Relaxed structures: SnSi2O6

Biaxial strain was applied to SnSi2O6 in the (001) plane. Positive strain is tensile. Indices refer to the conventional cell of the ordered crystal (C2). The atoms and the rest of the lattice relaxed, so that the only stress is the imposed one.

SnSi2O6 (C2), -0.75% biaxial strain in the (001) plane, relaxed in PBEsol (VASP):
{"group": "C2", "cell": {"a": 9.131, "b": 4.832, "c": 5.704, "beta": 90.64}, "sites": [["O", "4c", 0.068, 0.3152, 0.7461], ["O", "4c", 0.1518, 0.7817, 0.1329], ["O", "4c", 0.2255, 0.9023, 0.5784], ["Si", "4c", 0.2294, 0.2273, 0.656], ["Sn", "2a", 0, 0.5468, 0]]}

SnSi2O6 (C2), -1.5% biaxial strain in the (001) plane, relaxed in PBEsol (VASP):
{"group": "C2", "cell": {"a": 9.062, "b": 4.796, "c": 5.721, "beta": 90.62}, "sites": [["O", "4c", 0.0657, 0.3159, 0.7442], ["O", "4c", 0.1531, 0.7845, 0.1325], ["O", "4c", 0.225, 0.8988, 0.5799], ["Si", "4c", 0.2286, 0.2267, 0.6557], ["Sn", "2a", 0, 0.5481, 0]]}

SnSi2O6 (C2), -2.25% biaxial strain in the (001) plane, relaxed in PBEsol (VASP):
{"group": "C2", "cell": {"a": 8.993, "b": 4.759, "c": 5.739, "beta": 90.57}, "sites": [["O", "4c", 0.0635, 0.3165, 0.7425], ["O", "4c", 0.1543, 0.7873, 0.1324], ["O", "4c", 0.2244, 0.8953, 0.5812], ["Si", "4c", 0.2278, 0.2262, 0.6553], ["Sn", "2a", 0, 0.5495, 0]]}

SnSi2O6 (C2), -2.25% biaxial strain in the (001) plane, other dimensions held, relaxed in PBEsol (VASP):
{"group": "C2", "cell": {"a": 8.993, "b": 4.759, "c": 5.686, "beta": 90.69}, "sites": [["O", "4c", 0.0626, 0.3158, 0.7413], ["O", "4c", 0.155, 0.7894, 0.1305], ["O", "4c", 0.2246, 0.8938, 0.5833], ["Si", "4c", 0.2271, 0.2255, 0.6555], ["Sn", "2a", 0, 0.551, 0]]}
